Computed properties of V3Pt5 (P4/mmm)

The starting structure is a calculated one from the Alexandria database (agm003290666).

Method
r2SCAN: meta-GGA DFT (our DFT code), gave the structure
HSE06: hybrid DFT (our DFT code), relaxed for itself
PBEsol: plane-wave DFT (our DFT code), relaxed for itself
PBEsol+SOC: plane-wave DFT (VASP), at the r2SCAN geometry

Computing times, on virtual CPUs of a shared AMD EPYC server
Method | k-points | One run
r2SCAN (our DFT code) | 14×14×3 | 70 s on 1 CPU
r2SCAN (VASP) | 14×14×3 | not given
PBEsol (our DFT code) | 14×14×3 | 41 s on 1 CPU
PBEsol+SOC (VASP) | 14×14×3 | not given
r2SCAN+rVV10 (our DFT code) | 14×14×3 | 37 s on 1 CPU
HSE06 (our DFT code) | 11×11×3 | 30 s on 8 CPUs
PBEsol+DMFT (w2dynamics) | 14×14×2 | not given
One run is the wall time to compute the 8-atom cell from scratch, at fixed geometry with those k-points, plus any analysis of its bands, orbitals and charges, which differs between methods. DMFT's k-points and times are for primitive cells, which can have fewer atoms, and one run covers its bands and all the iterations of its loop.

HSE06 tends to make a metal's bands too wide and its moments too large, so a GGA is often nearer to measurement. The density of states is a broadened average over interpolated bands, and can be 20% or more from the value at the Fermi level itself.

Structure
Tetragonal, P4/mmm (No. 123), with a = 2.717 Å, c = 15.534 Å
V 1a (0, 0, 0), 2h (1/2, 1/2, 0.3758)
Pt 1b (0, 0, 1/2), 2g (0, 0, 0.2591), 2h (1/2, 1/2, 0.1170)

Stability
At 0 K, PBEsol finds no imaginary vibration at the zone centre.

Properties
Property | r2SCAN | HSE06 | PBEsol | PBEsol+SOC
Formation energy (eV/atom) | −0.587 | −0.642 | −0.558 | n/a
Volume per atom (Å³) | 14.33 | 14.14 | 14.09 | n/a
Bulk modulus (GPa) | 256 | n/a | 268 | n/a
Density of states at E_F (states/eV per atom) | 0.73 | 0.47 | 0.78 | 0.79
Shear modulus (GPa) | 117 | n/a | 128 | n/a
Debye temperature from elasticity (K) | 366 | n/a | 381 | n/a
Highest phonon at Γ (cm⁻¹) | n/a | n/a | 316 | n/a

It has no band gap in r2SCAN, and the states at the Fermi level are mainly V d and Pt d. It has none in HSE06 either. Dynamical mean-field theory (PBEsol+DMFT in w2dynamics; U = 4.9 eV and J = 0.64 eV on V d) describes the paramagnet at 600 K. Such results depend on U and J. The paramagnet is a Fermi liquid. It has a mass enhancement of 1.3 and no large unscreened d moment.